Crystal record: Cs2LiSbIBr5 (Cm)

This crystal was derived from Cs2LiSbBr6 (C2; itself made from CsPbCl3 by substitution) by replacing 16.7% of the Br by I in an ordered pattern.

Method
Structure relaxed by PBE in the program VASP. Relaxed separately: the machine-learned potential PET-OMat-S.

Computing times, on virtual CPUs of a shared server
Method | k-points | One run
PBE (VASP) | 5×5×2 | 3.4 min on 2 CPUs
PET-OMat-S | n/a | under 1 s on 1 CPU
One run is the wall time to compute the 10-atom cell from scratch, at fixed geometry with those k-points, plus any analysis of its bands, orbitals and charges, which differs between methods.

A machine-learned potential finds that this structure, once disturbed, distorts and gains at least 18 meV per atom. Spin-orbit coupling is left out of the properties listed below, though the crystal holds I. The formation energy's elemental references include the Br2 molecule and the I2 molecule.

Structure
data_Cs2LiSbIBr5
_symmetry_space_group_name_H-M 'Cm'
_symmetry_Int_Tables_number 8
_cell_length_a 8.067
_cell_length_b 7.971
_cell_length_c 12.531
_cell_angle_alpha 90
_cell_angle_beta 90.5
_cell_angle_gamma 90
loop_
_atom_site_label
_atom_site_fract_x
_atom_site_fract_y
_atom_site_fract_z
Li1 0.0244 0 0.0356
I1 0.9871 0 0.7201
Br1 0.2361 0.2466 0.0113
Br2 0.2731 0.2484 0.4741
Br3 0.9972 0 0.2583
Sb1 0.9873 0 0.4845
Cs1 0.4878 0 0.8281
Cs2 0.4977 0 0.2024

Li has 5 Br at 2.62 to 3.09 Å; Sb has 5 Br at 2.65 to 3.04 and 1 I at 2.95 Å.

Properties
Property | PBE | PET-OMat-S
Band gap (eV) | 0.72 | n/a
Formation energy (eV/atom) | −1.320 | −1.353
Volume per atom (Å³) | 40.29 | 41.21
Harmonic-mean electron mass (m_e) | 0.185 | n/a
Harmonic-mean hole mass (m_e) | 1.70 | n/a

In PBE the gap is direct; the valence edge is mainly Br p.

Stability
At 0 K, PET-OMat-S finds it unstable, with imaginary vibration in a supercell of 40 atoms (down to 50i cm⁻¹).